Relaxed structures: Ga4N3P

In Ga4N3P, one Ga atom in 16 (site 2 of 4) was replaced by Mg, Zn or Cd. All runs used one cell of 32 atoms, in which the atoms and the lattice relaxed.

Ga4N3P (P3m1), relaxed in r2SCAN (VASP):
{"group": "P3m1", "cell": {"a": 3.341, "c": 11.065}, "sites": [["Ga", "1b", "1/3", "2/3", 0.0106], ["Ga", "1b", "1/3", "2/3", 0.471], ["Ga", "1c", "2/3", "1/3", 0.2405], ["Ga", "1c", "2/3", "1/3", 0.7811], ["N", "1b", "1/3", "2/3", 0.1877], ["N", "1c", "2/3", "1/3", 0.4178], ["N", "1c", "2/3", "1/3", 0.9578], ["P", "1b", "1/3", "2/3", 0.6835]]}

Mg substituting for Ga (site 2 of 4) in Ga4N3P (P3m1), 1 in 16, relaxed in r2SCAN (VASP):
{"group": "P3m1", "cell": {"a": 6.652, "c": 11.194}, "sites": [["Ga", "1a", 0, 0, 0.0152], ["Ga", "1c", "2/3", "1/3", 0.2418], ["Ga", "1c", "2/3", "1/3", 0.7823], ["Ga", "3d", 0.0064, 0.5032, 0.4651], ["Ga", "3d", 0.1658, 0.3317, 0.7868], ["Ga", "3d", 0.1684, 0.3367, 0.2424], ["Ga", "3d", 0.5005, 0.0009, 0.0131], ["Mg", "1a", 0, 0, 0.4602], ["N", "1a", 0, 0, 0.1893], ["N", "1c", "2/3", "1/3", 0.4177], ["N", "1c", "2/3", "1/3", 0.9564], ["N", "3d", 0.167, 0.3339, 0.9602], ["N", "3d", 0.1729, 0.3457, 0.4145], ["N", "3d", 0.5009, 0.0018, 0.1863], ["P", "1a", 0, 0, 0.6858], ["P", "3d", 0.0026, 0.5013, 0.6822]]}

Mg substituting for Ga (site 2 of 4) in Ga4N3P (P3m1), 1 in 16, relaxed in PBEsol (VASP):
{"group": "P3m1", "cell": {"a": 6.626, "c": 11.204}, "sites": [["Ga", "1a", 0, 0, 0.0153], ["Ga", "1c", "2/3", "1/3", 0.2417], ["Ga", "1c", "2/3", "1/3", 0.7834], ["Ga", "3d", 0.0064, 0.5032, 0.4642], ["Ga", "3d", 0.1661, 0.3322, 0.788], ["Ga", "3d", 0.1682, 0.3364, 0.2422], ["Ga", "3d", 0.5004, 0.0009, 0.0135], ["Mg", "1a", 0, 0, 0.4604], ["N", "1a", 0, 0, 0.1892], ["N", "1c", "2/3", "1/3", 0.4174], ["N", "1c", "2/3", "1/3", 0.9568], ["N", "3d", 0.167, 0.334, 0.9606], ["N", "3d", 0.173, 0.346, 0.414], ["N", "3d", 0.5009, 0.0018, 0.1864], ["P", "1a", 0, 0, 0.6855], ["P", "3d", 0.0027, 0.5014, 0.6811]]}

Zn substituting for Ga (site 2 of 4) in Ga4N3P (P3m1), 1 in 16, relaxed in r2SCAN (VASP):
{"group": "P3m1", "cell": {"a": 6.635, "c": 11.174}, "sites": [["Ga", "1a", 0, 0, 0.0141], ["Ga", "1c", "2/3", "1/3", 0.2415], ["Ga", "1c", "2/3", "1/3", 0.7827], ["Ga", "3d", 0.0046, 0.5023, 0.4658], ["Ga", "3d", 0.165, 0.3301, 0.7853], ["Ga", "3d", 0.1669, 0.3338, 0.243], ["Ga", "3d", 0.5002, 0.0004, 0.013], ["N", "1a", 0, 0, 0.1878], ["N", "1c", "2/3", "1/3", 0.4175], ["N", "1c", "2/3", "1/3", 0.9568], ["N", "3d", 0.1668, 0.3336, 0.9589], ["N", "3d", 0.171, 0.3421, 0.4158], ["N", "3d", 0.5006, 0.0011, 0.1867], ["P", "1a", 0, 0, 0.6809], ["P", "3d", 0.002, 0.501, 0.6818], ["Zn", "1a", 0, 0, 0.4673]]}

Zn substituting for Ga (site 2 of 4) in Ga4N3P (P3m1), 1 in 16, relaxed in PBEsol (VASP):
{"group": "P3m1", "cell": {"a": 6.607, "c": 11.181}, "sites": [["Ga", "1a", 0, 0, 0.0143], ["Ga", "1c", "2/3", "1/3", 0.2414], ["Ga", "1c", "2/3", "1/3", 0.7841], ["Ga", "3d", 0.0043, 0.5022, 0.4652], ["Ga", "3d", 0.1649, 0.3298, 0.7863], ["Ga", "3d", 0.1668, 0.3336, 0.243], ["Ga", "3d", 0.5001, 0.0003, 0.0134], ["N", "1a", 0, 0, 0.1877], ["N", "1c", "2/3", "1/3", 0.4172], ["N", "1c", "2/3", "1/3", 0.9574], ["N", "3d", 0.1668, 0.3336, 0.9592], ["N", "3d", 0.1707, 0.3414, 0.4157], ["N", "3d", 0.5005, 0.001, 0.1868], ["P", "1a", 0, 0, 0.6794], ["P", "3d", 0.002, 0.501, 0.6809], ["Zn", "1a", 0, 0, 0.4668]]}

Cd substituting for Ga (site 2 of 4) in Ga4N3P (P3m1), 1 in 16, relaxed in r2SCAN (VASP):
{"group": "P3m1", "cell": {"a": 6.681, "c": 11.248}, "sites": [["Cd", "1a", 0, 0, 0.4798], ["Ga", "1a", 0, 0, 0.013], ["Ga", "1c", "2/3", "1/3", 0.2407], ["Ga", "1c", "2/3", "1/3", 0.7822], ["Ga", "3d", 0.0063, 0.5032, 0.4626], ["Ga", "3d", 0.1675, 0.3351, 0.2403], ["Ga", "3d", 0.1696, 0.3393, 0.7882], ["Ga", "3d", 0.5007, 0.0014, 0.0136], ["N", "1a", 0, 0, 0.1866], ["N", "1c", "2/3", "1/3", 0.4166], ["N", "1c", "2/3", "1/3", 0.9557], ["N", "3d", 0.168, 0.336, 0.9607], ["N", "3d", 0.1787, 0.3575, 0.4106], ["N", "3d", 0.5014, 0.0028, 0.1856], ["P", "1a", 0, 0, 0.6982], ["P", "3d", 0.0016, 0.5008, 0.6809]]}

Cd substituting for Ga (site 2 of 4) in Ga4N3P (P3m1), 1 in 16, relaxed in PBEsol (VASP):
{"group": "P3m1", "cell": {"a": 6.651, "c": 11.251}, "sites": [["Cd", "1a", 0, 0, 0.4798], ["Ga", "1a", 0, 0, 0.0132], ["Ga", "1c", "2/3", "1/3", 0.2407], ["Ga", "1c", "2/3", "1/3", 0.7831], ["Ga", "3d", 0.0059, 0.503, 0.4623], ["Ga", "3d", 0.1673, 0.3347, 0.2405], ["Ga", "3d", 0.1698, 0.3395, 0.789], ["Ga", "3d", 0.5006, 0.0012, 0.0138], ["N", "1a", 0, 0, 0.1864], ["N", "1c", "2/3", "1/3", 0.4164], ["N", "1c", "2/3", "1/3", 0.956], ["N", "3d", 0.168, 0.336, 0.9609], ["N", "3d", 0.1782, 0.3564, 0.4106], ["N", "3d", 0.5013, 0.0027, 0.1857], ["P", "1a", 0, 0, 0.6968], ["P", "3d", 0.0016, 0.5008, 0.6799]]}
